SrMgNi2Si2 (P-3m1)

SrMgNi2Si2 was derived from SrMgPt2Si2 (P-3m1) by replacing Pt by Ni.

VASP relaxed the cell in r2SCAN, with PBE PAW potentials (Mg, Si, Ni, Sr_sv), a 450 eV cutoff, Gaussian smearing of 0.1 eV. That geometry also served for the hybrid HSE06 (VASP), RPA@r2SCAN (VASP) and the hybrid HSE12 (VASP).

Computing times, on virtual CPUs of a shared Intel Xeon server
Method | k-points | One run
r2SCAN (VASP) | 10×10×5 | not given
r2SCAN (GPAW) | 10×10×5 | 3.4 min on 4 CPUs
TPSS (VASP) | 10×10×5 | not given
OFR2 (VASP) | 10×10×5 | not given
HSE06 (VASP) | 8×8×4 | not given
HSE12 (VASP) | 8×8×4 | not given
RPA@r2SCAN (VASP) | n/a | not given
PBEsol+DMFT (w2dynamics) | 12×12×6 | not given
One run is the wall time to compute the 6-atom cell from scratch, at fixed geometry with those k-points, plus any analysis of its bands, orbitals and charges, which differs between methods. HSE06 (VASP) takes its exact exchange from every second k-point along each axis. HSE12 (VASP) takes its exact exchange from every second k-point along each axis. The RPA's time for a cell covers about twenty starts of its program, on the primitive cell and several k-meshes, which count as one run. DMFT's k-points and times are for primitive cells, which can have fewer atoms, and one run covers its bands and all the iterations of its loop.

The properties listed below are for a state with no moment on Ni. The RPA's numerical error is about 5 meV per atom in a crystal with a clear gap and 15 in one without, or at times three times that, so it doesn't resolve smaller differences. Its formation energies count from magnetic elements whose own energies can be 0.1 to 0.2 eV per atom off. HSE06 tends to make a metal's bands too wide and its moments too large, so a GGA is often nearer to measurement. HSE12 tends to make a metal's bands too wide and its moments too large, so a GGA is often nearer to measurement. HSE12 is a refit of the screened hybrid HSE06, with more exact exchange. The density of states is a broadened average over interpolated bands, and can be 20% or more from the value at the Fermi level itself.

Trigonal, P-3m1 (No. 164), with a = 4.106 Å, c = 7.178 Å
Mg 1b (0, 0, 1/2)
Si 2d (2/3, 1/3, 0.309)
Sr 1a (0, 0, 0)
Ni 2d (1/3, 2/3, 0.360)

Formation energy (eV/atom): r2SCAN gives −0.507, RPA@r2SCAN gives −0.441
Volume per atom (Å³): r2SCAN gives 17.46
Density of states at E_F (states/eV per atom): r2SCAN gives 0.43, HSE06 gives 0.29, HSE12 gives 0.26

It has no band gap in r2SCAN. It has none in HSE06 or HSE12 either. The machine-learned potential SevenNet-l3i5 has no result, as it relaxes the parent to another structure. Dynamical mean-field theory (PBEsol+DMFT in w2dynamics; U = 8.5 eV and J = 0.93 eV on Ni d) describes the paramagnet at 600 K. Such results depend on U and J. The paramagnet is a Fermi liquid. It has a mass enhancement of 1.1 and no large unscreened d moment.